Relaxed structures: ZnHg4Se2Te3

Biaxial strain was applied to ZnHg4Se2Te3 in the (001) plane. Positive strain is tensile. Indices refer to the conventional cell of the ordered crystal (I-4m2). The atoms and the rest of the lattice relaxed, so that the only stress is the imposed one.

ZnHg4Se2Te3 (I-4m2), relaxed in r2SCAN (VASP):
{"group": "I-4m2", "cell": {"a": 4.477, "c": 31.674}, "sites": [["Hg", "4e", 0, 0, 0.1002], ["Hg", "4e", 0, 0, 0.304], ["Se", "4f", 0, 0.5, 0.6481], ["Te", "2c", 0, 0.5, 0.25], ["Te", "4f", 0, 0.5, 0.0458], ["Zn", "2b", 0, 0, 0.5]]}

ZnHg4Se2Te3 (I-4m2), relaxed in SOGGA (VASP):
{"group": "I-4m2", "cell": {"a": 4.423, "c": 31.228}, "sites": [["Hg", "4e", 0, 0, 0.1003], ["Hg", "4e", 0, 0, 0.304], ["Se", "4f", 0, 0.5, 0.6481], ["Te", "2c", 0, 0.5, 0.25], ["Te", "4f", 0, 0.5, 0.0459], ["Zn", "2b", 0, 0, 0.5]]}

ZnHg4Se2Te3 (I-4m2), -1% biaxial strain in the (001) plane, relaxed in r2SCAN (VASP):
{"group": "I-4m2", "cell": {"a": 4.432, "c": 32.106}, "sites": [["Hg", "4e", 0, 0, 0.1001], ["Hg", "4e", 0, 0, 0.304], ["Se", "4f", 0, 0.5, 0.648], ["Te", "2c", 0, 0.5, 0.25], ["Te", "4f", 0, 0.5, 0.0458], ["Zn", "2b", 0, 0, 0.5]]}

ZnHg4Se2Te3 (I-4m2), -1% biaxial strain in the (001) plane, relaxed in PBEsol (VASP):
{"group": "I-4m2", "cell": {"a": 4.399, "c": 31.805}, "sites": [["Hg", "4e", 0, 0, 0.1002], ["Hg", "4e", 0, 0, 0.304], ["Se", "4f", 0, 0.5, 0.6481], ["Te", "2c", 0, 0.5, 0.25], ["Te", "4f", 0, 0.5, 0.0459], ["Zn", "2b", 0, 0, 0.5]]}

ZnHg4Se2Te3 (I-4m2), -1% biaxial strain in the (001) plane, relaxed in SOGGA (VASP):
{"group": "I-4m2", "cell": {"a": 4.379, "c": 31.661}, "sites": [["Hg", "4e", 0, 0, 0.1002], ["Hg", "4e", 0, 0, 0.304], ["Se", "4f", 0, 0.5, 0.6481], ["Te", "2c", 0, 0.5, 0.25], ["Te", "4f", 0, 0.5, 0.0459], ["Zn", "2b", 0, 0, 0.5]]}

ZnHg4Se2Te3 (I-4m2), -0.5% biaxial strain in the (001) plane, relaxed in r2SCAN (VASP):
{"group": "I-4m2", "cell": {"a": 4.455, "c": 31.892}, "sites": [["Hg", "4e", 0, 0, 0.1002], ["Hg", "4e", 0, 0, 0.304], ["Se", "4f", 0, 0.5, 0.648], ["Te", "2c", 0, 0.5, 0.25], ["Te", "4f", 0, 0.5, 0.0458], ["Zn", "2b", 0, 0, 0.5]]}

ZnHg4Se2Te3 (I-4m2), -0.5% biaxial strain in the (001) plane, relaxed in PBEsol (VASP):
{"group": "I-4m2", "cell": {"a": 4.421, "c": 31.591}, "sites": [["Hg", "4e", 0, 0, 0.1002], ["Hg", "4e", 0, 0, 0.304], ["Se", "4f", 0, 0.5, 0.6481], ["Te", "2c", 0, 0.5, 0.25], ["Te", "4f", 0, 0.5, 0.0459], ["Zn", "2b", 0, 0, 0.5]]}

ZnHg4Se2Te3 (I-4m2), -0.5% biaxial strain in the (001) plane, relaxed in SOGGA (VASP):
{"group": "I-4m2", "cell": {"a": 4.401, "c": 31.445}, "sites": [["Hg", "4e", 0, 0, 0.1003], ["Hg", "4e", 0, 0, 0.304], ["Se", "4f", 0, 0.5, 0.6481], ["Te", "2c", 0, 0.5, 0.25], ["Te", "4f", 0, 0.5, 0.0459], ["Zn", "2b", 0, 0, 0.5]]}

ZnHg4Se2Te3 (I-4m2), +0.5% biaxial strain in the (001) plane, relaxed in r2SCAN (VASP):
{"group": "I-4m2", "cell": {"a": 4.499, "c": 31.459}, "sites": [["Hg", "4e", 0, 0, 0.1002], ["Hg", "4e", 0, 0, 0.304], ["Se", "4f", 0, 0.5, 0.6481], ["Te", "2c", 0, 0.5, 0.25], ["Te", "4f", 0, 0.5, 0.0459], ["Zn", "2b", 0, 0, 0.5]]}

ZnHg4Se2Te3 (I-4m2), +0.5% biaxial strain in the (001) plane, relaxed in PBEsol (VASP):
{"group": "I-4m2", "cell": {"a": 4.466, "c": 31.158}, "sites": [["Hg", "4e", 0, 0, 0.1003], ["Hg", "4e", 0, 0, 0.304], ["Se", "4f", 0, 0.5, 0.6481], ["Te", "2c", 0, 0.5, 0.25], ["Te", "4f", 0, 0.5, 0.0459], ["Zn", "2b", 0, 0, 0.5]]}

ZnHg4Se2Te3 (I-4m2), +0.5% biaxial strain in the (001) plane, relaxed in SOGGA (VASP):
{"group": "I-4m2", "cell": {"a": 4.446, "c": 31.008}, "sites": [["Hg", "4e", 0, 0, 0.1003], ["Hg", "4e", 0, 0, 0.304], ["Se", "4f", 0, 0.5, 0.6481], ["Te", "2c", 0, 0.5, 0.25], ["Te", "4f", 0, 0.5, 0.0459], ["Zn", "2b", 0, 0, 0.5]]}

ZnHg4Se2Te3 (I-4m2), +1% biaxial strain in the (001) plane, relaxed in r2SCAN (VASP):
{"group": "I-4m2", "cell": {"a": 4.522, "c": 31.237}, "sites": [["Hg", "4e", 0, 0, 0.1003], ["Hg", "4e", 0, 0, 0.304], ["Se", "4f", 0, 0.5, 0.6481], ["Te", "2c", 0, 0.5, 0.25], ["Te", "4f", 0, 0.5, 0.0459], ["Zn", "2b", 0, 0, 0.5]]}

ZnHg4Se2Te3 (I-4m2), +1% biaxial strain in the (001) plane, relaxed in PBEsol (VASP):
{"group": "I-4m2", "cell": {"a": 4.488, "c": 30.94}, "sites": [["Hg", "4e", 0, 0, 0.1003], ["Hg", "4e", 0, 0, 0.304], ["Se", "4f", 0, 0.5, 0.6481], ["Te", "2c", 0, 0.5, 0.25], ["Te", "4f", 0, 0.5, 0.046], ["Zn", "2b", 0, 0, 0.5]]}

ZnHg4Se2Te3 (I-4m2), +1% biaxial strain in the (001) plane, relaxed in SOGGA (VASP):
{"group": "I-4m2", "cell": {"a": 4.468, "c": 30.787}, "sites": [["Hg", "4e", 0, 0, 0.1004], ["Hg", "4e", 0, 0, 0.304], ["Se", "4f", 0, 0.5, 0.6481], ["Te", "2c", 0, 0.5, 0.25], ["Te", "4f", 0, 0.5, 0.046], ["Zn", "2b", 0, 0, 0.5]]}

ZnHg4Se2Te3 (I-4m2), +1% biaxial strain in the (001) plane, other dimensions held, relaxed in r2SCAN (VASP):
{"group": "I-4m2", "cell": {"a": 4.522, "c": 31.674}, "sites": [["Hg", "4e", 0, 0, 0.1002], ["Hg", "4e", 0, 0, 0.3039], ["Se", "4f", 0, 0.5, 0.6481], ["Te", "2c", 0, 0.5, 0.25], ["Te", "4f", 0, 0.5, 0.0459], ["Zn", "2b", 0, 0, 0.5]]}

ZnHg4Se2Te3 (I-4m2), +1% biaxial strain in the (001) plane, other dimensions held, relaxed in PBEsol (VASP):
{"group": "I-4m2", "cell": {"a": 4.488, "c": 31.375}, "sites": [["Hg", "4e", 0, 0, 0.1003], ["Hg", "4e", 0, 0, 0.3039], ["Se", "4f", 0, 0.5, 0.6481], ["Te", "2c", 0, 0.5, 0.25], ["Te", "4f", 0, 0.5, 0.046], ["Zn", "2b", 0, 0, 0.5]]}

ZnHg4Se2Te3 (I-4m2), +1% biaxial strain in the (001) plane, other dimensions held, relaxed in SOGGA (VASP):
{"group": "I-4m2", "cell": {"a": 4.468, "c": 31.227}, "sites": [["Hg", "4e", 0, 0, 0.1003], ["Hg", "4e", 0, 0, 0.304], ["Se", "4f", 0, 0.5, 0.6481], ["Te", "2c", 0, 0.5, 0.25], ["Te", "4f", 0, 0.5, 0.046], ["Zn", "2b", 0, 0, 0.5]]}
